Relaxed structures: LaFe2Ga

In LaFe2Ga, the spins of the Fe atoms were started parallel, alternating in sign from one plane of Fe to the next, or absent. Indices refer to the conventional cell of the ordered crystal (P63/mmc). The atoms, the lattice and the sizes of the moments relaxed in each state.

LaFe2Ga (P63/mmc), spins ferromagnetic, relaxed in PBEsol:
{"group": "P6_3/mmc", "cell": {"a": 4.164, "c": 9.807}, "sites": [["Fe", "4f", "1/3", "2/3", 0.5164], ["Ga", "2a", 0, 0, 0], ["La", "2c", "1/3", "2/3", 0.25]]}

LaFe2Ga (P63/mmc), spins ferromagnetic, relaxed in r2SCAN (doubtful):
{"group": "P6_3/mmc", "cell": {"a": 4.277, "c": 10.024}, "sites": [["Fe", "4f", "1/3", "2/3", 0.5333], ["Ga", "2a", 0, 0, 0], ["La", "2c", "1/3", "2/3", 0.25]]}

LaFe2Ga (started in P63/mmc), spins alternating (11-20) planes, relaxed in PBEsol:
{"group": "Cmcm", "cell": {"a": 4.154, "b": 7.192, "c": 9.784}, "sites": [["Fe", "8f", 0, 0.3339, 0.5132], ["Ga", "4a", 0, 0, 0], ["La", "4c", 0, 0.3361, 0.25]]}

LaFe2Ga (started in P63/mmc), spins alternating (11-20) planes, relaxed in r2SCAN:
{"group": "Cmcm", "cell": {"a": 4.353, "b": 7.315, "c": 10.225}, "sites": [["Fe", "8f", 0, 0.3412, 0.5295], ["Ga", "4a", 0, 0, 0], ["La", "4c", 0, 0.335, 0.25]]}

LaFe2Ga (P63/mmc), no spin, relaxed in PBEsol:
{"group": "P6_3/mmc", "cell": {"a": 4.153, "c": 9.72}, "sites": [["Fe", "4f", "1/3", "2/3", 0.5128], ["Ga", "2a", 0, 0, 0], ["La", "2c", "1/3", "2/3", 0.25]]}

LaFe2Ga (P63/mmc), no spin, relaxed in r2SCAN:
{"group": "P6_3/mmc", "cell": {"a": 4.172, "c": 9.891}, "sites": [["Fe", "4f", "1/3", "2/3", 0.5112], ["Ga", "2a", 0, 0, 0], ["La", "2c", "1/3", "2/3", 0.25]]}
